Relaxed structures: CdS

Films of CdS with (110) faces were cut to different thicknesses. Each has the bulk's composition, and bare surfaces. The in-plane lattice was held at the bulk's, and all atoms relaxed.

CdS (F-43m), relaxed in PBE+D3 (SIESTA):
{"group": "F-43m", "cell": {"a": 5.873}, "sites": [["Cd", "4a", 0, 0, 0], ["S", "4c", 0.25, 0.25, 0.25]]}

The (110) surface of CdS (F-43m), 6.2 Å film, relaxed in r2SCAN (VASP):
6
Lattice="5.8836 0 0 0 4.1603 0 0 0 17.1247" pbc="T T F"
S 4.383 0 6.354
Cd 3.158 2.08 6.852
Cd 5.675 0 8.562
S 1.305 2.08 8.562
Cd 3.158 2.08 10.273
S 4.383 0 10.771

The (110) surface of CdS (F-43m), 6.2 Å film, relaxed in PBE+D3 (SIESTA):
6
Lattice="5.873 0 0 0 4.1528 0 0 0 17.1247" pbc="T T F"
S 4.409 0 6.306
Cd 3.129 2.076 6.815
Cd 5.649 0 8.562
S 1.299 2.076 8.562
Cd 3.129 2.076 10.309
S 4.409 0 10.818

The (110) surface of CdS (F-43m), 8.2 Å film, relaxed in r2SCAN (VASP):
8
Lattice="5.8836 0 0 0 4.1603 0 0 0 19.187" pbc="T T F"
S 4.363 0 6.301
Cd 3.21 2.08 6.975
Cd 5.778 0 8.377
S 1.357 2.08 8.648
S 4.299 0 10.539
Cd 2.836 2.08 10.81
Cd 0.269 0 12.212
S 1.422 2.08 12.886

The (110) surface of CdS (F-43m), 8.2 Å film, relaxed in PBEsol (VASP):
8
Lattice="5.8328 0 0 0 4.1244 0 0 0 19.187" pbc="T T F"
S 4.33 0 6.316
Cd 3.189 2.062 7.011
Cd 5.722 0 8.387
S 1.341 2.062 8.659
S 4.257 0 10.528
Cd 2.805 2.062 10.8
Cd 0.273 0 12.176
S 1.414 2.062 12.871

The (110) surface of CdS (F-43m), 8.2 Å film, relaxed in PBE+D3 (SIESTA):
8
Lattice="5.873 0 0 0 4.1528 0 0 0 19.187" pbc="T T F"
S 4.373 0 6.25
Cd 3.185 2.076 6.974
Cd 5.773 0 8.352
S 1.352 2.076 8.678
S 4.288 0 10.509
Cd 2.837 2.076 10.835
Cd 0.248 0 12.213
S 1.436 2.076 12.937

The (110) surface of CdS (F-43m), 10.3 Å film, relaxed in r2SCAN (VASP):
10
Lattice="5.8836 0 0 0 4.1603 0 0 0 21.2494" pbc="T T F"
S 4.421 0 6.318
Cd 3.238 2.08 6.905
Cd 5.764 0 8.46
S 1.363 2.08 8.557
S 4.347 0 10.625
Cd 2.854 2.08 10.625
S 1.363 2.08 12.693
Cd 5.764 0 12.79
Cd 3.238 2.08 14.344
S 4.421 0 14.932

The (110) surface of CdS (F-43m), 10.3 Å film, relaxed in PBE+D3 (SIESTA):
10
Lattice="5.873 0 0 0 4.1528 0 0 0 21.2494" pbc="T T F"
S 4.449 0 6.272
Cd 3.214 2.076 6.875
Cd 5.746 0 8.464
S 1.357 2.076 8.557
S 4.337 0 10.625
Cd 2.839 2.076 10.625
S 1.357 2.076 12.692
Cd 5.746 0 12.785
Cd 3.214 2.076 14.374
S 4.449 0 14.977

The (110) surface of CdS (F-43m), 12.4 Å film, relaxed in r2SCAN (VASP):
12
Lattice="5.8836 0 0 0 4.1603 0 0 0 23.3117" pbc="T T F"
S 4.419 0 6.292
Cd 3.253 2.08 6.925
Cd 5.8 0 8.402
S 1.386 2.08 8.587
S 4.342 0 10.55
Cd 2.863 2.08 10.695
Cd 5.804 0 12.617
S 1.401 2.08 12.762
S 4.328 0 14.725
Cd 2.859 2.08 14.91
Cd 0.311 0 16.386
S 1.478 2.08 17.02

The (110) surface of CdS (F-43m), 12.4 Å film, relaxed in PBE+D3 (SIESTA):
12
Lattice="5.873 0 0 0 4.1528 0 0 0 23.3117" pbc="T T F"
S 4.439 0 6.251
Cd 3.229 2.076 6.917
Cd 5.792 0 8.397
S 1.382 2.076 8.612
S 4.328 0 10.534
Cd 2.854 2.076 10.721
Cd 5.79 0 12.59
S 1.391 2.076 12.778
S 4.319 0 14.7
Cd 2.856 2.076 14.915
Cd 0.292 0 16.394
S 1.503 2.076 17.061
